Relaxed structures: GeBi2Te4

Biaxial strain was applied to a sheet of GeBi2Te4 in its plane. Positive strain is tensile. Only the atoms relaxed in the strained cells.

A sheet of GeBi2Te4, relaxed in PBE (VASP):
7
Lattice="4.3447 0 0 -2.1724 3.7626 0 0 0 24.2009" pbc="T T F"
Te 0 0 6.41
Ge 0 2.508 7.786
Te 2.172 1.254 10
Bi 0 0 11.789
Te 0 2.508 13.892
Bi 2.172 1.254 15.998
Te 0 0 17.76

A sheet of GeBi2Te4, +1.5% biaxial strain in its plane, relaxed in PBE (VASP):
7
Lattice="4.41 0 0 -2.205 3.8192 0 0 0 24.2009" pbc="T T F"
Te 0 0 6.484
Ge 0 2.546 7.833
Te 2.205 1.273 10.035
Bi 0 0 11.792
Te 0 2.546 13.868
Bi 2.205 1.273 15.946
Te 0 0 17.677

A sheet of GeBi2Te4, +3% biaxial strain in its plane, relaxed in PBE (VASP):
7
Lattice="4.4752 0 0 -2.2376 3.8756 0 0 0 24.2009" pbc="T T F"
Te 0 0 6.557
Ge 0 2.584 7.879
Te 2.238 1.292 10.071
Bi 0 0 11.795
Te 0 2.584 13.844
Bi 2.238 1.292 15.895
Te 0 0 17.594

A sheet of GeBi2Te4, +6% biaxial strain in its plane, relaxed in PBE (VASP):
7
Lattice="4.6055 0 0 -2.3028 3.9885 0 0 0 24.2009" pbc="T T F"
Te 0 0 6.707
Ge 0 2.659 7.968
Te 2.303 1.329 10.151
Bi 0 0 11.807
Te 0 2.659 13.79
Bi 2.303 1.329 15.79
Te 0 0 17.421
